Trigonal CaAl2SiSn from first principles

This crystal was built from SrAl2SiSn (P3m1) by replacing Sr by Ca.

The geometry is from r2SCAN (500 eV cutoff) under symmetry constraints. Values from the hybrid HSE06 follow a separate relaxation.

Computing times, on virtual CPUs of a shared AMD EPYC server
Method | k-points | One run
r2SCAN | 10×10×5 | 49 s on 1 CPU
r2SCAN+SOC | 10×10×5 | 87 s on 1 CPU
HSE06 | 8×8×4 | 61 s on 2 CPUs
One run is the wall time to compute the 5-atom cell from scratch, at fixed geometry with those k-points, plus any analysis of its bands, orbitals and charges, which differs between methods.

The plasma energy is the unscreened one, from the bands' slopes on the Fermi surface, which was sampled on a fine grid of its own, and not on the k-mesh. It is not the plasmon's energy, which is shifted by transitions between bands. Among metals that have been measured, Drude fits to optical data mostly come within 10% of such values for simple and noble metals. They are up to about 40% lower for transition metals and their compounds, and lower still for strongly correlated ones. The mean over directions is a root mean square, and can be far from the value in any one direction: here the values in the basal plane and along c differ by a factor of up to 2.0. The resistivity is only the part that phonons cause in a perfect, ordered crystal, by the Boltzmann equation with harmonic phonons and no thermal expansion. In tests, half of 74 compounds measured 1.1 to 2 times r2SCAN's value, or 1.2 to 2.1 times PBEsol's, in part from their defects. A quarter measured more, carbides often several times as much, and a few about a third less than was computed. The mean over directions is the inverse of the mean conductivity, and is near a polycrystal's value. HSE06 tends to make a metal's bands too wide and its moments too large, so a GGA is often nearer to measurement.

The crystal is trigonal (P3m1). Its primitive cell in JSON:
{"lattice_angstrom": [[4.2938, 0.0, 0.0], [-2.1469, 3.7185, 0.0], [0.0, 0.0, 7.3762]], "species": ["Al", "Al", "Si", "Ca", "Sn"], "fractional": [[0.3333, 0.6667, 0.3431], [0.6667, 0.3333, 0.5922], [0.6667, 0.3333, 0.2467], [0.0, 0.0, 0.9982], [0.3333, 0.6667, 0.7269]]}

Formation energy (eV/atom): r2SCAN gives −0.290, HSE06 gives −0.258
Volume per atom (Å³): r2SCAN gives 23.55, HSE06 gives 23.59
Resistivity from phonons at 300 K (mean over directions), in μΩ cm: r2SCAN gives 68.0
Drude plasma energy (mean over directions), in eV: r2SCAN gives 2.26

It has no band gap in r2SCAN. It has none in HSE06 either. PBEsol in a DFT program disagrees on the resistivity from phonons at 300 K (mean over directions), giving 49.3 μΩ cm.

At 0 K, r2SCAN finds no imaginary vibration in a supercell of 160 atoms.